Relaxed structures: InAl2NP2

Films of InAl2NP2 with (11-20) faces were cut to different thicknesses. Each has the bulk's composition, and bare surfaces. Indices refer to the conventional cell of the ordered crystal (P3m1). The in-plane lattice was held at the bulk's, and all atoms relaxed.

The (11-20) surface of InAl2NP2 (P3m1), 3.7 Å film, relaxed in PBE (GPAW):
12
Lattice="9.454 0 0 0 6.4621 0 0 0 14.8643" pbc="T T F"
P 0.999 5.062 5.976
P 4.115 1.084 6.241
Al 3.057 5.611 7.053
Al 6.26 1.352 7.231
N 7.095 2.996 7.266
In 9.2 3.281 7.279
In 9.2 0.05 7.586
Al 6.26 4.583 7.633
N 7.095 6.227 7.599
Al 3.057 2.38 7.812
P 4.115 4.315 8.623
P 0.999 1.831 8.888

The (11-20) surface of InAl2NP2 (P3m1), 5.6 Å film, relaxed in PBE (GPAW):
18
Lattice="9.454 0 0 0 6.4621 0 0 0 16.7286" pbc="T T F"
P 0.729 5.526 6.001
P 4.152 1.124 6.206
In 9.127 3.329 6.598
Al 3.022 5.605 6.713
N 7.054 2.983 6.896
Al 6.379 1.245 7.017
Al 3.412 1.941 8.364
P 1.01 2.034 8.364
Al 6.503 4.117 8.364
P 4.053 4.238 8.364
In 9.273 6.277 8.364
N 7 6.39 8.364
Al 6.379 1.245 9.711
N 7.054 2.983 9.832
Al 3.022 5.605 10.015
In 9.127 3.329 10.131
P 4.152 1.124 10.522
P 0.729 5.526 10.728

The (11-20) surface of InAl2NP2 (P3m1), 7.5 Å film, relaxed in PBE (GPAW):
24
Lattice="9.454 0 0 0 6.4621 0 0 0 18.5929" pbc="T T F"
P 0.753 5.503 5.87
P 4.16 1.142 6.193
In 9.106 3.384 6.645
Al 3.008 5.648 6.754
Al 6.303 1.277 7.238
N 7.084 2.968 7.154
Al 3.301 2.054 8.206
In 9.232 6.318 8.151
P 4.081 4.283 8.35
P 0.921 2.072 8.35
Al 6.517 4.213 8.435
N 6.985 6.374 8.407
Al 6.517 0.982 10.158
P 4.081 1.052 10.243
N 6.985 3.143 10.186
P 0.921 5.303 10.242
In 9.232 3.087 10.442
Al 3.301 5.285 10.387
Al 6.303 4.508 11.355
N 7.084 6.199 11.439
Al 3.008 2.417 11.839
In 9.106 0.153 11.948
P 4.16 4.373 12.399
P 0.753 2.272 12.723
